Relaxed structures: Nb5Ge3

In Nb5Ge3, one Ge atom in 12 (10-fold site) was replaced by Be or Ir. All runs used one cell of 32 atoms, in which the atoms and the lattice relaxed.

Nb5Ge3 (Fmmm), relaxed in r2SCAN:
{"group": "Fmmm", "cell": {"a": 9.452, "b": 9.458, "c": 12.025}, "sites": [["Ge", "8f", 0.25, 0.25, 0.25], ["Ge", "8g", 0.1345, 0, 0.5], ["Ge", "8h", 0, 0.1342, 0], ["Nb", "8e", 0.25, 0.25, 0], ["Nb", "16m", 0, 0.1629, 0.3482], ["Nb", "16n", 0.1635, 0, 0.1521]]}

Nb5Ge3 (Fmmm), relaxed in PBEsol:
{"group": "Fmmm", "cell": {"a": 9.391, "b": 9.397, "c": 11.936}, "sites": [["Ge", "8f", 0.25, 0.25, 0.25], ["Ge", "8g", 0.1349, 0, 0.5], ["Ge", "8h", 0, 0.1346, 0], ["Nb", "8e", 0.25, 0.25, 0], ["Nb", "16m", 0, 0.1627, 0.3481], ["Nb", "16n", 0.1632, 0, 0.1523]]}

Be substituting for Ge (10-fold site) in Nb5Ge3 (Fmmm), 1 in 12, relaxed in r2SCAN:
{"group": "C222", "cell": {"a": 9.434, "b": 12.006, "c": 9.435}, "sites": [["Be", "2b", 0, 0.5, 0], ["Ge", "2a", 0, 0, 0], ["Ge", "2c", 0, 0.5, 0.5], ["Ge", "2d", 0, 0, 0.5], ["Ge", "4k", 0.25, 0.25, 0.6178], ["Ge", "4k", 0.25, 0.25, 0.8857], ["Ge", "8l", 0.1163, 0.2498, 0.2492], ["Nb", "4g", 0, 0.2517, 0], ["Nb", "4h", 0, 0.2502, 0.5], ["Nb", "8l", 0.0861, 0.0985, 0.7506], ["Nb", "8l", 0.0862, 0.4036, 0.7548], ["Nb", "8l", 0.2451, 0.4039, 0.0858], ["Nb", "8l", 0.2493, 0.4015, 0.4146]]}

Be substituting for Ge (10-fold site) in Nb5Ge3 (Fmmm), 1 in 12, relaxed in PBEsol:
{"group": "C222", "cell": {"a": 9.375, "b": 11.907, "c": 9.375}, "sites": [["Be", "2b", 0, 0.5, 0], ["Ge", "2a", 0, 0, 0], ["Ge", "2c", 0, 0.5, 0.5], ["Ge", "2d", 0, 0, 0.5], ["Ge", "4k", 0.25, 0.25, 0.6172], ["Ge", "4k", 0.25, 0.25, 0.8862], ["Ge", "8l", 0.1157, 0.2498, 0.2492], ["Nb", "4g", 0, 0.252, 0], ["Nb", "4h", 0, 0.2502, 0.5], ["Nb", "8l", 0.0865, 0.0982, 0.7506], ["Nb", "8l", 0.0867, 0.4039, 0.7546], ["Nb", "8l", 0.2454, 0.4042, 0.0864], ["Nb", "8l", 0.2494, 0.4018, 0.4139]]}

Ir substituting for Ge (10-fold site) in Nb5Ge3 (Fmmm), 1 in 12, relaxed in r2SCAN:
{"group": "C222", "cell": {"a": 9.469, "b": 12.001, "c": 9.48}, "sites": [["Ge", "2a", 0, 0, 0], ["Ge", "2c", 0, 0.5, 0.5], ["Ge", "2d", 0, 0, 0.5], ["Ge", "4k", 0.25, 0.25, 0.6168], ["Ge", "4k", 0.25, 0.25, 0.8853], ["Ge", "8l", 0.1155, 0.2498, 0.25], ["Ir", "2b", 0, 0.5, 0], ["Nb", "4g", 0, 0.2518, 0], ["Nb", "4h", 0, 0.2482, 0.5], ["Nb", "8l", 0.0867, 0.0976, 0.7511], ["Nb", "8l", 0.0867, 0.403, 0.7507], ["Nb", "8l", 0.2491, 0.403, 0.0869], ["Nb", "8l", 0.2494, 0.402, 0.4138]]}

Ir substituting for Ge (10-fold site) in Nb5Ge3 (Fmmm), 1 in 12, relaxed in PBEsol:
{"group": "C222", "cell": {"a": 9.41, "b": 11.904, "c": 9.42}, "sites": [["Ge", "2a", 0, 0, 0], ["Ge", "2c", 0, 0.5, 0.5], ["Ge", "2d", 0, 0, 0.5], ["Ge", "4k", 0.25, 0.25, 0.6162], ["Ge", "4k", 0.25, 0.25, 0.886], ["Ge", "8l", 0.1149, 0.2499, 0.25], ["Ir", "2b", 0, 0.5, 0], ["Nb", "4g", 0, 0.2528, 0], ["Nb", "4h", 0, 0.2481, 0.5], ["Nb", "8l", 0.087, 0.0973, 0.7511], ["Nb", "8l", 0.0875, 0.4034, 0.7505], ["Nb", "8l", 0.2494, 0.4022, 0.4135], ["Nb", "8l", 0.2494, 0.4035, 0.0877]]}
